Crystal record: Ag2SnSb (R3m)

This crystal was derived from Au2SnSb (R3m) by replacing Au by Ag.

The geometry is from r2SCAN (our DFT code, 500 eV cutoff) under symmetry constraints. Values from PBEsol (our DFT code) follow a separate relaxation.

Computing times, on virtual CPUs of a shared Intel Xeon server
Method | k-points | One run
r2SCAN (our DFT code) | 10×10×10 | 2 min on 1 CPU
PBEsol (our DFT code) | 10×10×10 | 91 s on 1 CPU
r2SCAN+SOC (our DFT code) | 10×10×10 | 3.9 min on 1 CPU
MS1 (VASP) | 10×10×10 | not given
HISS (our DFT code) | 8×8×8 | 1.9 min on 6 CPUs
HSE06 (our DFT code) | 8×8×8 | 96 s on 6 CPUs
One run is the wall time to compute the 4-atom cell from scratch, at fixed geometry with those k-points, plus any analysis of its bands, orbitals and charges, which differs between methods.

The plasma energy is the unscreened one, from the bands' slopes on the Fermi surface, which was sampled on a fine grid of its own, and not on the k-mesh. It is not the plasmon's energy, which is shifted by transitions between bands. Among metals that have been measured, Drude fits to optical data mostly come within 10% of such values for simple and noble metals. They are up to about 40% lower for transition metals and their compounds, and lower still for strongly correlated ones. The mean over directions is a root mean square. The product ρλ of resistivity and mean free path follows from the Fermi surface alone, which was sampled on a fine grid of its own, and not on the k-mesh. It assumes one mean free path λ for all electrons, and gives neither ρ nor λ by itself. The smaller it is, the less resistivity a thin film's or wire's surfaces add. As a guide to real films it is rough: among metals that have been measured, fits to resistivity against thickness match it for some, and are larger for most, at times tenfold. The mean over directions is a harmonic one.

Formation energy (eV/atom): r2SCAN gives 0.142, PBEsol gives 0.087
Volume per atom (Å³): r2SCAN gives 24.21, PBEsol gives 23.36
Drude plasma energy (mean over directions), in eV: r2SCAN gives 5.90, PBEsol gives 6.17
Resistivity times mean free path, ρλ (mean over directions), in 10⁻¹⁶ Ω m²: r2SCAN gives 13.3, PBEsol gives 12.5

It has no band gap in r2SCAN, and the states at the Fermi level are mainly Sb p and Sn p. It has none in HISS or HSE06 either.

At 0 K, PBEsol finds an imaginary vibration in a supercell of 256 atoms, which may only come from too few k-points. In r2SCAN it is unstable against its elements.

The crystal is trigonal (R3m). Its primitive cell in POSCAR format:
Ag2SnSb
1.0
-4.4262 0 0
2.2131 -3.8332 0
2.2131 1.2777 5.708
Sn Sb Ag
1 1 2
Direct
0.1782 0.5891 0.7673
0.8281 0.4141 0.2422
0.0025 0.0012 0.0037
0.6644 0.8322 0.4966